Computed properties of In4BAsSb4 (R-3m)

In4BAsSb4 was derived from In4GaAsSb4 (R-3m; itself made from InSb by substitution) by replacing Ga by B.

How was it computed?
We optimised the atoms and lattice with plane-wave r2SCAN in VASP, keeping the symmetry. For comparison we relaxed it with PBEsol (VASP) and the machine-learned potential PET-OMAD-S.

Computing times, on virtual CPUs of a shared Intel Xeon server
Method | k-points | One run
r2SCAN (VASP) | 9×9×9 | 3.5 min on 12 CPUs
PBEsol (VASP) | 9×9×9 | 5 min on 6 CPUs
SCAN (VASP) | 9×9×9 | 25 min on 6 CPUs
PET-OMAD-S | n/a | under 1 s on 1 CPU
One run is the wall time to compute the 10-atom cell from scratch, at fixed geometry with those k-points, plus any analysis of its bands, orbitals and charges, which differs between methods.

A machine-learned potential finds that this structure, once disturbed, distorts and gains at least 55 meV per atom. The density of states is a broadened average over interpolated bands, and can be 20% or more from the value at the Fermi level itself.

Where are the atoms?
The crystal is trigonal (R-3m). Its primitive cell in POSCAR format:
In4BAsSb4
1.0
-4.0215 0 0
2.0107 -3.4827 0
2.0107 1.1609 17.6004
B As In Sb
1 1 4 4
Direct
0 0.5 0.5
0 0 0
0.3938 0.6969 0.0907
0.6062 0.3031 0.9093
0.795 0.8975 0.6926
0.205 0.1025 0.3074
0.1981 0.599 0.7971
0.3807 0.1904 0.5711
0.6193 0.8096 0.4289
0.8019 0.401 0.2029

What is known of its stability?
At 0 K, PET-OMAD-S finds it unstable, with imaginary vibration at the zone centre (down to 52i cm⁻¹). In r2SCAN it is unstable against its elements.

What does the calculation predict?
Method | Formation energy (eV/atom) | Volume per atom (Å³) | Density of states at E_F (states/eV per atom)
r2SCAN | 0.214 | 24.65 | 0.48
PBEsol | 0.226 | 23.99 | 0.51
PET-OMAD-S | 0.217 | 23.92 | n/a

It has no band gap in r2SCAN.